Relaxed structures: Hg3Te2Cl2

In Hg3Te2Cl2, every Te atom was replaced by S or Se. Each began in the structure of Hg3Te2Cl2, and the atoms and the lattice relaxed within its symmetry.

Hg3Te2Cl2 (I213), relaxed in HSE06:
{"group": "I2_13", "cell": {"a": 9.575}, "sites": [["Cl", "8a", 0.2411, 0.2411, 0.2411], ["Hg", "12b", 0, 0.25, 0.9337], ["Te", "8a", 0.0269, 0.4731, 0.5269]]}

Hg3Te2Cl2 (I213), relaxed in PBEsol:
{"group": "I2_13", "cell": {"a": 9.331}, "sites": [["Cl", "8a", 0.2347, 0.2347, 0.2347], ["Hg", "12b", 0, 0.25, 0.9311], ["Te", "8a", 0.0337, 0.4663, 0.5337]]}

Hg3S2Cl2 (I213), relaxed in HSE06:
{"group": "I2_13", "cell": {"a": 9.123}, "sites": [["Cl", "8a", 0.2429, 0.2429, 0.2429], ["Hg", "12b", 0, 0.25, 0.9481], ["S", "8a", 0.0112, 0.4888, 0.5112]]}

Hg3S2Cl2 (I213), relaxed in PBEsol:
{"group": "I2_13", "cell": {"a": 8.954}, "sites": [["Cl", "8a", 0.2408, 0.2408, 0.2408], ["Hg", "12b", 0, 0.25, 0.9461], ["S", "8a", 0.0158, 0.4842, 0.5158]]}

Hg3Se2Cl2 (I213), relaxed in HSE06:
{"group": "I2_13", "cell": {"a": 9.273}, "sites": [["Cl", "8a", 0.2415, 0.2415, 0.2415], ["Hg", "12b", 0, 0.25, 0.9425], ["Se", "8a", 0.019, 0.481, 0.519]]}

Hg3Se2Cl2 (I213), relaxed in PBEsol:
{"group": "I2_13", "cell": {"a": 9.079}, "sites": [["Cl", "8a", 0.238, 0.238, 0.238], ["Hg", "12b", 0, 0.25, 0.94], ["Se", "8a", 0.0245, 0.4755, 0.5245]]}

Hg3Se2Cl2 (I213), relaxed in r2SCAN:
{"group": "I2_13", "cell": {"a": 9.182}, "sites": [["Cl", "8a", 0.235, 0.235, 0.235], ["Hg", "12b", 0, 0.25, 0.9438], ["Se", "8a", 0.0231, 0.4769, 0.5231]]}

Hg3Se2Cl2 (I213), held on the lattice of Hg3Te2Cl2, relaxed in HSE06:
{"group": "I2_13", "cell": {"a": 9.574}, "sites": [["Cl", "8a", 0.2418, 0.2418, 0.2418], ["Hg", "12b", 0, 0.25, 0.9514], ["Se", "8a", 0.0118, 0.4882, 0.5118]]}

Hg3Se2Cl2 (I213), held on the lattice of Hg3Te2Cl2, relaxed in PBEsol:
{"group": "I2_13", "cell": {"a": 9.331}, "sites": [["Cl", "8a", 0.245, 0.245, 0.245], ["Hg", "12b", 0, 0.25, 0.9426], ["Se", "8a", 0.0176, 0.4824, 0.5176]]}

Hg3Se2Cl2 (I213), held on the lattice of Hg3Te2Cl2, relaxed in r2SCAN:
{"group": "I2_13", "cell": {"a": 9.459}, "sites": [["Cl", "8a", 0.2368, 0.2368, 0.2368], ["Hg", "12b", 0, 0.25, 0.9518], ["Se", "8a", 0.016, 0.4839, 0.5161]]}
